Mn4Pt2CuAu (C222)

Mn4Pt2CuAu was derived from Mn2PtCu (I-4m2) by replacing 50% of the Cu by Ag in an ordered pattern, then replacing Ag by Au.

Method
We optimised the atoms and lattice with plane-wave r2SCAN in our DFT code, keeping the symmetry. For comparison we relaxed it with the hybrid HSE06 (our DFT code) and PBEsol (our DFT code).

Computing times, on virtual CPUs of a shared AMD EPYC server
Method | k-points | One run
r2SCAN (our DFT code) | 8×8×7 | 2.1 min on 2 CPUs
r2SCAN (GPAW) | 8×8×7 | not given
PBEsol (our DFT code) | 8×8×7 | 2.8 min on 1 CPU
r2SCAN (our DFT code, second run) | 8×8×7 | 2.3 min on 1 CPU
HSE06 (our DFT code) | 7×7×6 | 1.8 min on 12 CPUs
PBEsol+DMFT (w2dynamics) | 8×8×6 | not given
One run is the wall time to compute the 8-atom cell from scratch, at fixed geometry with those k-points, plus any analysis of its bands, orbitals and charges, which differs between methods. DMFT's k-points and times are for primitive cells, which can have fewer atoms, and one run covers its bands and all the iterations of its loop.

r2SCAN tends to overstate a metal's moments. The formation energy's elemental references include antiferromagnetic fcc Mn. HSE06 tends to make a metal's bands too wide and its moments too large, so a GGA is often nearer to measurement. The density of states is a broadened average over interpolated bands, and can be 20% or more from the value at the Fermi level itself. Bulk Mn4Pt2CuAu was computed with one antiparallel order, which can lower its symmetry. At its relaxed geometry under PBEsol, the parallel order ends about 350 meV per magnetic atom higher, and no other order was tried.

Structure
The crystal is orthorhombic (C222). Its primitive cell in extended XYZ format, in Å:
8
Lattice="1.818 -4.5017 0 -4.8544 0.0686 0 0 0 -5.3874" pbc="T T T"
Mn 0 0 -5.373
Mn -1.518 -2.217 -2.708
Mn -2.427 0.034 -1.347
Mn 0.909 -2.251 -4.041
Au -2.427 0.034 -4.041
Cu 0.909 -2.251 -1.347
Pt -1.518 -2.217 -0.084
Pt 0 0 -2.61

Stability
At 0 K, the machine-learned potential SevenNet-l3i5 finds it unstable, with imaginary vibration in a supercell of 64 atoms (down to 56i cm⁻¹).

Properties
Formation energy (eV/atom): r2SCAN gives −0.480, HSE06 gives −0.540, PBEsol gives −0.182
Spin moment per atom (μB): r2SCAN gives 0.01, HSE06 gives 0.02, PBEsol gives 0.03
Volume per atom (Å³): r2SCAN gives 14.63, HSE06 gives 15.32, PBEsol gives 13.71
Density of states at E_F (states/eV per atom): r2SCAN gives 0.36, HSE06 gives 0.30, PBEsol gives 0.40

It has no band gap in r2SCAN. It has none in HSE06 either. Dynamical mean-field theory (PBEsol+DMFT in w2dynamics; U = 9.4 eV and J = 0.98 eV on Cu d; U = 6 eV and J = 0.76 eV on Mn d) describes the paramagnet at 600 K. Such results depend on U and J. The paramagnet is a bad metal, in which d electrons of Mn scatter too strongly to form quasiparticles, so it has no mass enhancement. It has unscreened d moments of up to 3.8 μB.